Relaxed structures: Fe2AlO4

In Fe2AlO4, every Fe atom was replaced by Co, Ni or Ru. Each began in the structure of Fe2AlO4, and the atoms and the lattice relaxed within its symmetry.

Ru2AlO4 (Fd-3m), held on the lattice of Fe2AlO4, spin-polarized, relaxed in PBEsol (Quantum ESPRESSO):
{"group": "Fd-3m", "origin": 2, "cell": {"a": 8.259}, "sites": [["Al", "8b", 0.125, 0.125, 0.625], ["O", "32e", 0.0013, 0.0013, 0.7487], ["Ru", "16c", 0, 0, 0]]}
